Relaxed structures: Ba3SrN4I2

In Ba3SrN4I2, every I atom was replaced by Cl or Br. Each began in the structure of Ba3SrN4I2, and the atoms and the lattice relaxed within its symmetry.

Ba3SrN4I2 (P1), relaxed in r2SCAN (our DFT code):
10
Lattice="-0.0019 4.3969 0.0095 -1.3504 0.0157 7.1739 8.324 -2.2017 0.0082" pbc="T T T"
N 3.849 2.8 0.154
Ba 2.435 0.922 1.138
I 7.976 0.962 1.747
Ba 5.287 -1.262 2.473
N 3.907 0.645 3.474
N 3.116 1.602 3.829
Ba 1.681 3.5 4.723
I 7.172 -0.982 5.448
Sr 4.488 1.273 6.03
N 3.271 -0.61 6.95

Ba3SrN4I2 (P1), relaxed in PBEsol (our DFT code):
10
Lattice="0.0011 4.3277 0.0123 -1.3179 0.0195 7.0662 8.1781 -2.1615 0.017" pbc="T T T"
N 3.781 2.751 0.158
Ba 2.381 0.886 1.106
I 7.843 0.921 1.729
Ba 5.208 -1.263 2.459
N 3.843 0.628 3.429
N 3.064 1.59 3.774
Ba 1.645 3.474 4.641
I 7.059 -0.919 5.378
Sr 4.434 1.284 5.967
N 3.226 -0.585 6.854

Ba3SrN4I2 (P1), relaxed in r2SCAN-L (VASP):
10
Lattice="-0.0026 4.3965 0.0081 -1.3408 0.0137 7.1553 8.288 -2.2028 0.0132" pbc="T T T"
N 3.825 2.792 0.157
Ba 2.422 0.912 1.129
I 7.942 0.957 1.746
Ba 5.266 -1.273 2.477
N 3.896 0.636 3.464
N 3.098 1.607 3.819
Ba 1.675 3.507 4.705
I 7.149 -0.981 5.438
Sr 4.474 1.284 6.024
N 3.265 -0.606 6.936

Ba3SrN4I2 (P1), relaxed in HSE06 (our DFT code):
10
Lattice="-0.0035 4.401 0.0111 -1.3724 0.019 7.1373 8.3506 -2.2068 -0.0134" pbc="T T T"
N 3.845 2.825 0.156
Ba 2.425 0.969 1.164
I 7.997 0.985 1.719
Ba 5.308 -1.222 2.416
N 3.919 0.661 3.434
N 3.11 1.585 3.804
Ba 1.67 3.46 4.723
I 7.186 -1.008 5.399
Sr 4.503 1.225 5.947
N 3.262 -0.621 6.901

Ba3SrN4I2 (P1), relaxed in LDA (SIESTA):
10
Lattice="0.0048 4.2754 0.0175 -1.3067 0.0268 6.9783 8.1276 -2.1283 0.0181" pbc="T T T"
N 3.744 2.702 0.16
Ba 2.371 0.831 1.091
I 7.8 0.879 1.713
Ba 5.18 -1.288 2.433
N 3.84 0.611 3.39
N 3.03 1.597 3.729
Ba 1.639 3.487 4.588
I 7.016 -0.854 5.316
Sr 4.405 1.326 5.899
N 3.23 -0.55 6.769

Ba3SrN4Cl2 (P1), relaxed in LDA (SIESTA):
10
Lattice="-0.0002 4.1382 0.0055 -1.3368 0.0087 6.7978 7.5185 -2.0699 -0.1237" pbc="T T T"
N 3.413 2.61 0.09
Ba 2.002 0.783 0.992
Cl 7.175 0.823 1.466
Ba 4.93 -1.259 2.299
N 3.545 0.59 3.22
N 2.686 1.531 3.561
Ba 1.255 3.367 4.391
Cl 6.375 -0.833 5.073
Sr 4.131 1.274 5.669
N 2.914 -0.569 6.514

Ba3SrN4Br2 (P1), relaxed in PBEsol (our DFT code):
10
Lattice="-0.0007 4.2291 0.0066 -1.3382 0.0107 6.9495 7.8362 -2.1157 -0.0671" pbc="T T T"
N 3.591 2.685 0.117
Ba 2.171 0.847 1.047
Br 7.492 0.883 1.583
Ba 5.073 -1.246 2.376
N 3.681 0.615 3.324
N 2.866 1.549 3.669
Ba 1.423 3.399 4.519
Br 6.696 -0.896 5.227
Sr 4.28 1.26 5.822
N 3.05 -0.591 6.693

Ba3SrN4Br2 (P1), relaxed in r2SCAN-L (VASP):
10
Lattice="-0.0028 4.296 0.0037 -1.353 0.0067 7.0268 7.9219 -2.1531 -0.0667" pbc="T T T"
N 3.626 2.725 0.118
Ba 2.204 0.868 1.067
Br 7.57 0.918 1.601
Ba 5.119 -1.259 2.395
N 3.725 0.624 3.357
N 2.892 1.569 3.71
Ba 1.449 3.439 4.577
Br 6.767 -0.949 5.284
Sr 4.315 1.268 5.877
N 3.086 -0.608 6.767

Ba3SrN4Br2 (P1), relaxed in HSE06 (our DFT code):
10
Lattice="-0.0045 4.3071 0.006 -1.3817 0.011 7.0297 7.9766 -2.1617 -0.09" pbc="T T T"
N 3.647 2.757 0.117
Ba 2.215 0.921 1.095
Br 7.618 0.951 1.585
Ba 5.145 -1.217 2.349
N 3.738 0.644 3.339
N 2.909 1.551 3.708
Ba 1.454 3.402 4.603
Br 6.798 -0.988 5.26
Sr 4.328 1.219 5.83
N 3.076 -0.618 6.754

Ba3SrN4Br2 (P1), relaxed in LDA (SIESTA):
10
Lattice="0.0021 4.1835 0.011 -1.326 0.0171 6.8565 7.7825 -2.0878 -0.0647" pbc="T T T"
N 3.554 2.64 0.12
Ba 2.157 0.795 1.031
Br 7.446 0.833 1.564
Ba 5.044 -1.273 2.351
N 3.675 0.597 3.284
N 2.83 1.555 3.621
Ba 1.413 3.413 4.461
Br 6.653 -0.823 5.164
Sr 4.251 1.299 5.75
N 3.052 -0.56 6.605

Ba3SrN4Br2 (P1), held on the lattice of Ba3SrN4I2, relaxed in r2SCAN (our DFT code):
10
Lattice="-0.0018 4.3968 0.0096 -1.3508 0.0158 7.1741 8.324 -2.2016 0.0077" pbc="T T T"
N 3.837 2.819 0.175
Ba 2.371 0.954 1.154
Br 7.987 1.005 1.755
Ba 5.37 -1.225 2.465
N 3.927 0.663 3.454
N 3.106 1.591 3.835
Ba 1.63 3.475 4.732
Br 7.141 -1.062 5.453
Sr 4.536 1.251 6.004
N 3.276 -0.617 6.937

Ba3SrN4Br2 (P1), held on the lattice of Ba3SrN4I2, relaxed in PBEsol (our DFT code):
10
Lattice="0.0011 4.328 0.0124 -1.3179 0.0196 7.066 8.178 -2.1616 0.017" pbc="T T T"
N 3.77 2.766 0.177
Ba 2.321 0.915 1.116
Br 7.851 0.965 1.735
Ba 5.285 -1.229 2.456
N 3.861 0.643 3.411
N 3.056 1.582 3.778
Ba 1.6 3.451 4.644
Br 7.035 -1.001 5.384
Sr 4.476 1.265 5.949
N 3.229 -0.59 6.844

Ba3SrN4Br2 (P1), held on the lattice of Ba3SrN4I2, relaxed in HSE06 (our DFT code):
10
Lattice="-0.003 4.401 0.0116 -1.3723 0.0196 7.136 8.3511 -2.2058 -0.0134" pbc="T T T"
N 3.839 2.841 0.173
Ba 2.377 0.995 1.169
Br 8.011 1.026 1.736
Ba 5.378 -1.193 2.413
N 3.93 0.671 3.417
N 3.107 1.58 3.806
Ba 1.633 3.444 4.724
Br 7.145 -1.088 5.401
Sr 4.545 1.209 5.929
N 3.263 -0.618 6.89

Ba3SrN4Br2 (P1), held on the lattice of Ba3SrN4I2, relaxed in LDA (SIESTA):
10
Lattice="0.0047 4.2755 0.0176 -1.3062 0.027 6.977 8.1271 -2.1285 0.0186" pbc="T T T"
N 3.732 2.717 0.182
Ba 2.308 0.858 1.1
Br 7.808 0.915 1.717
Ba 5.258 -1.255 2.429
N 3.859 0.627 3.37
N 3.02 1.587 3.733
Ba 1.589 3.463 4.59
Br 7.002 -0.925 5.325
Sr 4.446 1.309 5.881
N 3.232 -0.556 6.758
